Relaxed structures: Ca3Mg7In4

In Ca3Mg7In4, one Ca atom in 6 (18-fold site) was replaced by Y or Ba. All runs used one cell of 28 atoms, in which the atoms and the lattice relaxed.

Ca3Mg7In4 (P-1), relaxed in r2SCAN:
{"group": "P-1", "cell": {"a": 4.777, "b": 8.952, "c": 9.401, "alpha": 73.18, "beta": 75.33, "gamma": 74.54}, "sites": [["Ca", "1a", 0, 0, 0], ["Ca", "2i", 0.3002, 0.6888, 0.711], ["In", "2i", 0.1143, 0.6011, 0.1698], ["In", "2i", 0.3408, 0.054, 0.2638], ["Mg", "1g", 0, 0.5, 0.5], ["Mg", "2i", 0.1586, 0.1055, 0.5769], ["Mg", "2i", 0.3273, 0.334, 0.012], ["Mg", "2i", 0.4899, 0.704, 0.3157]]}

Ca3Mg7In4 (P-1), relaxed in PBEsol:
{"group": "P-1", "cell": {"a": 4.751, "b": 8.851, "c": 9.327, "alpha": 73.89, "beta": 75.29, "gamma": 74.44}, "sites": [["Ca", "1a", 0, 0, 0], ["Ca", "2i", 0.2984, 0.6881, 0.7151], ["In", "2i", 0.1146, 0.6004, 0.17], ["In", "2i", 0.3426, 0.0532, 0.2607], ["Mg", "1g", 0, 0.5, 0.5], ["Mg", "2i", 0.1597, 0.1049, 0.5753], ["Mg", "2i", 0.3299, 0.3304, 0.0105], ["Mg", "2i", 0.4885, 0.7014, 0.3211]]}

Ca3Mg7In4 (P-1), relaxed in r2SCAN+D3(BJ):
{"group": "P-1", "cell": {"a": 4.752, "b": 8.871, "c": 9.31, "alpha": 73.41, "beta": 75.25, "gamma": 74.48}, "sites": [["Ca", "1a", 0, 0, 0], ["Ca", "2i", 0.2993, 0.6891, 0.7124], ["In", "2i", 0.1144, 0.6015, 0.1694], ["In", "2i", 0.3417, 0.0529, 0.2632], ["Mg", "1g", 0, 0.5, 0.5], ["Mg", "2i", 0.1581, 0.1064, 0.577], ["Mg", "2i", 0.3283, 0.3323, 0.0116], ["Mg", "2i", 0.4897, 0.702, 0.3182]]}

Ca3Mg7In4 (P-1), relaxed in HSE06:
{"group": "P-1", "cell": {"a": 4.802, "b": 8.957, "c": 9.443, "alpha": 98.18, "beta": 104.69, "gamma": 105.54}, "sites": [["Ca", "1a", 0, 0, 0], ["Ca", "2i", 0.0133, 0.3129, 0.7139], ["In", "2i", 0.2851, 0.399, 0.1709], ["In", "2i", 0.3955, 0.0553, 0.737], ["Mg", "1h", 0.5, 0.5, 0.5], ["Mg", "2i", 0.1927, 0.7037, 0.6823], ["Mg", "2i", 0.2625, 0.1027, 0.4227], ["Mg", "2i", 0.3393, 0.6687, 0.0103]]}

Y substituting for Ca (18-fold site) in Ca3Mg7In4 (P-1), 1 in 6, relaxed in r2SCAN:
28
Lattice="8.5707 2.3885 -0.1218 -2.0631 -2.3907 -8.7265 -0.0006 9.556 0.0019" pbc="T T T"
Mg 0.798 -0.002 -8.668
Mg 0.762 4.774 -8.676
In 3.511 -0.001 -7.354
In 3.438 4.777 -7.327
In -1.094 -0.025 -6.5
In -1.098 4.804 -6.5
Ca 1.202 2.383 -6.289
Ca 1.201 7.171 -6.296
Mg 4.626 2.389 -6.021
Mg 4.621 7.167 -6.022
Mg 6.513 4.777 -5.143
Mg 6.487 9.553 -5.14
Mg 3.254 -0.001 -4.424
Mg 3.253 4.777 -4.423
Mg 0.02 0 -3.707
Mg -0.006 4.776 -3.704
Mg 1.886 2.387 -2.825
Mg 1.881 7.165 -2.826
Ca 5.306 2.383 -2.551
Ca 5.305 7.171 -2.558
In 7.605 4.75 -2.346
In 7.601 9.579 -2.347
In 3.068 4.777 -1.52
In 2.996 9.555 -1.493
Mg 5.745 4.78 -0.171
Mg 5.709 9.555 -0.179
Y 0 0 0
Ca 0 4.778 0.001

Y substituting for Ca (18-fold site) in Ca3Mg7In4 (P-1), 1 in 6, relaxed in PBEsol:
28
Lattice="8.4535 2.3838 -0.1912 -1.9626 -2.3871 -8.6394 -0.0021 9.5423 0.0021" pbc="T T T"
Mg 0.802 -0.003 -8.623
Mg 0.756 4.769 -8.634
In 3.513 -0.002 -7.326
In 3.431 4.769 -7.304
In -1.063 -0.028 -6.465
In -1.068 4.799 -6.465
Ca 1.22 2.38 -6.296
Ca 1.216 7.16 -6.304
Mg 4.581 2.386 -5.937
Mg 4.575 7.154 -5.943
Mg 6.468 4.769 -5.151
Mg 6.441 9.538 -5.147
Mg 3.245 -0.002 -4.415
Mg 3.244 4.769 -4.414
Mg 0.048 0 -3.682
Mg 0.021 4.77 -3.677
Mg 1.914 2.385 -2.886
Mg 1.908 7.153 -2.892
Ca 5.273 2.379 -2.524
Ca 5.269 7.159 -2.533
In 7.557 4.74 -2.364
In 7.552 9.567 -2.363
In 3.058 4.77 -1.524
In 2.976 9.541 -1.503
Mg 5.733 4.77 -0.194
Mg 5.687 9.542 -0.206
Y 0 0 0
Ca -0.001 4.771 0.001

Y substituting for Ca (18-fold site) in Ca3Mg7In4 (P-1), 1 in 6, relaxed in r2SCAN+D3(BJ):
28
Lattice="8.4878 2.3767 -0.1464 -2.0169 -2.379 -8.6451 -0.0013 9.5112 0.0015" pbc="T T T"
Mg 0.797 -0.001 -8.6
Mg 0.762 4.752 -8.609
In 3.495 -0.001 -7.302
In 3.427 4.755 -7.277
In -1.076 -0.023 -6.444
In -1.08 4.779 -6.445
Ca 1.202 2.373 -6.251
Ca 1.201 7.137 -6.258
Mg 4.585 2.377 -5.955
Mg 4.581 7.134 -5.958
Mg 6.457 4.755 -5.121
Mg 6.435 9.508 -5.117
Mg 3.235 -0.001 -4.396
Mg 3.235 4.754 -4.395
Mg 0.035 0.001 -3.673
Mg 0.012 4.754 -3.669
Mg 1.889 2.375 -2.832
Mg 1.884 7.132 -2.834
Ca 5.269 2.372 -2.532
Ca 5.267 7.136 -2.539
In 7.549 4.73 -2.345
In 7.546 9.532 -2.345
In 3.042 4.754 -1.513
In 2.975 9.51 -1.488
Mg 5.707 4.757 -0.181
Mg 5.672 9.51 -0.19
Y 0 0 0
Ca -0.001 4.756 0.001

Y substituting for Ca (18-fold site) in Ca3Mg7In4 (P-1), 1 in 6, relaxed in HSE06:
28
Lattice="8.5778 2.4035 -0.1591 -2.0269 -2.406 -8.7443 -0.0019 9.6203 0.0013" pbc="T T T"
Mg 0.8 -0.001 -8.709
Mg 0.758 4.808 -8.718
In 3.542 -0.001 -7.392
In 3.464 4.808 -7.363
In -1.078 -0.025 -6.517
In -1.08 4.838 -6.514
Ca 1.221 7.221 -6.351
Ca 1.223 2.398 -6.342
Mg 4.641 2.405 -6.034
Mg 4.636 7.216 -6.038
Mg 6.553 4.809 -5.2
Mg 6.527 9.618 -5.194
Mg 3.275 -0.001 -4.452
Mg 3.274 4.809 -4.451
Mg 0.022 0 -3.708
Mg -0.004 4.809 -3.703
Mg 1.913 2.402 -2.864
Mg 1.908 7.213 -2.868
Ca 5.328 2.397 -2.551
Ca 5.326 7.22 -2.56
In 7.629 4.78 -2.388
In 7.627 9.642 -2.385
In 3.085 4.809 -1.539
In 3.007 9.619 -1.51
Mg 5.791 4.81 -0.184
Mg 5.749 9.619 -0.193
Y 0 0 0
Ca -0.001 4.81 0.001

Ba substituting for Ca (18-fold site) in Ca3Mg7In4 (P-1), 1 in 6, relaxed in r2SCAN:
28
Lattice="8.7342 2.3826 0.0542 -2.2894 -2.3877 -9.0096 -0.0004 9.5321 0.0052" pbc="T T T"
Mg 0.715 0.01 -8.884
Mg 0.762 4.747 -8.872
In 3.253 -0.002 -7.38
In 3.363 4.758 -7.396
In -1.147 0.024 -6.58
In -1.133 4.737 -6.589
Ca 1.119 2.381 -6.314
Ca 1.126 7.144 -6.31
Mg 4.625 2.37 -6.197
Mg 4.622 7.154 -6.184
Mg 6.496 4.767 -5.145
Mg 6.536 9.522 -5.122
Mg 3.222 -0.003 -4.478
Mg 3.222 4.763 -4.475
Mg -0.092 0.005 -3.828
Mg -0.052 4.76 -3.805
Mg 1.822 2.373 -2.767
Mg 1.819 7.157 -2.753
Ca 5.319 2.383 -2.64
Ca 5.326 7.146 -2.636
In 7.577 4.79 -2.361
In 7.592 9.503 -2.37
In 3.081 4.769 -1.554
In 3.192 9.529 -1.57
Mg 5.682 4.78 -0.078
Mg 5.729 9.517 -0.067
Ba 0 0 0
Ca 0 4.766 0.003

Ba substituting for Ca (18-fold site) in Ca3Mg7In4 (P-1), 1 in 6, relaxed in PBEsol:
28
Lattice="8.6507 2.3679 0.0329 -2.2462 -2.3725 -8.938 0.0002 9.4715 0.005" pbc="T T T"
Mg 0.706 0.009 -8.822
Mg 0.758 4.718 -8.81
In 3.345 4.728 -7.351
In 3.239 -0.002 -7.343
In -1.117 4.705 -6.562
In -1.128 0.025 -6.546
Ca 1.122 2.365 -6.292
Ca 1.129 7.099 -6.289
Mg 4.596 2.352 -6.143
Mg 4.592 7.112 -6.129
Mg 6.445 4.738 -5.107
Mg 6.482 9.461 -5.097
Mg 3.202 -0.002 -4.453
Mg 3.202 4.733 -4.45
Mg -0.077 0.006 -3.803
Mg -0.04 4.729 -3.793
Mg 1.813 2.355 -2.771
Mg 1.809 7.114 -2.757
Ca 5.276 2.368 -2.611
Ca 5.282 7.102 -2.608
In 7.533 9.442 -2.354
In 7.522 4.762 -2.338
In 3.166 9.468 -1.557
In 3.06 4.738 -1.549
Mg 5.646 4.749 -0.09
Mg 5.699 9.458 -0.078
Ba 0 0 0
Ca 0 4.736 0.003

Ba substituting for Ca (18-fold site) in Ca3Mg7In4 (P-1), 1 in 6, relaxed in r2SCAN+D3(BJ):
28
Lattice="8.668 2.3714 0.0603 -2.2791 -2.3759 -8.922 0.0006 9.4841 0.0052" pbc="T T T"
Mg 0.691 0.011 -8.795
Mg 0.743 4.723 -8.781
In 3.217 -0.001 -7.313
In 3.332 4.734 -7.325
In -1.16 0.024 -6.515
In -1.145 4.713 -6.521
Ca 1.093 2.37 -6.254
Ca 1.102 7.107 -6.251
Mg 4.569 2.357 -6.117
Mg 4.568 7.12 -6.105
Mg 6.424 4.743 -5.091
Mg 6.467 9.476 -5.065
Mg 3.194 -0.002 -4.431
Mg 3.195 4.74 -4.428
Mg -0.078 0.004 -3.791
Mg -0.035 4.737 -3.766
Mg 1.821 2.36 -2.752
Mg 1.82 7.122 -2.739
Ca 5.288 2.372 -2.606
Ca 5.296 7.11 -2.603
In 7.535 4.767 -2.335
In 7.55 9.455 -2.341
In 3.058 4.745 -1.531
In 3.172 9.481 -1.544
Mg 5.646 4.757 -0.076
Mg 5.699 9.469 -0.062
Ba 0 0 0
Ca 0 4.742 0.003

Ba substituting for Ca (18-fold site) in Ca3Mg7In4 (P-1), 1 in 6, relaxed in HSE06:
28
Lattice="8.741 2.391 -0.0052 -2.2293 -2.3976 -9.0545 -0.0026 9.5741 0.0052" pbc="T T T"
Mg 0.765 0.009 -8.954
Mg 0.807 4.769 -8.947
In 3.427 4.779 -7.457
In 3.329 -0.003 -7.443
In -1.077 0.024 -6.62
In -1.067 4.758 -6.64
Ca 1.186 2.391 -6.381
Ca 1.19 7.175 -6.379
Mg 4.694 2.379 -6.276
Mg 4.686 7.186 -6.263
Mg 6.571 4.79 -5.223
Mg 6.602 9.558 -5.216
Mg 3.256 -0.003 -4.53
Mg 3.255 4.784 -4.527
Mg -0.093 0.009 -3.839
Mg -0.062 4.778 -3.832
Mg 1.823 2.382 -2.792
Mg 1.815 7.189 -2.779
Ca 5.32 2.392 -2.676
Ca 5.323 7.177 -2.673
In 7.576 4.81 -2.414
In 7.586 9.543 -2.435
In 3.082 4.789 -1.598
In 3.18 9.57 -1.611
Mg 5.702 4.799 -0.108
Mg 5.745 9.558 -0.1
Ba 0 0 0
Ca -0.001 4.787 0.003
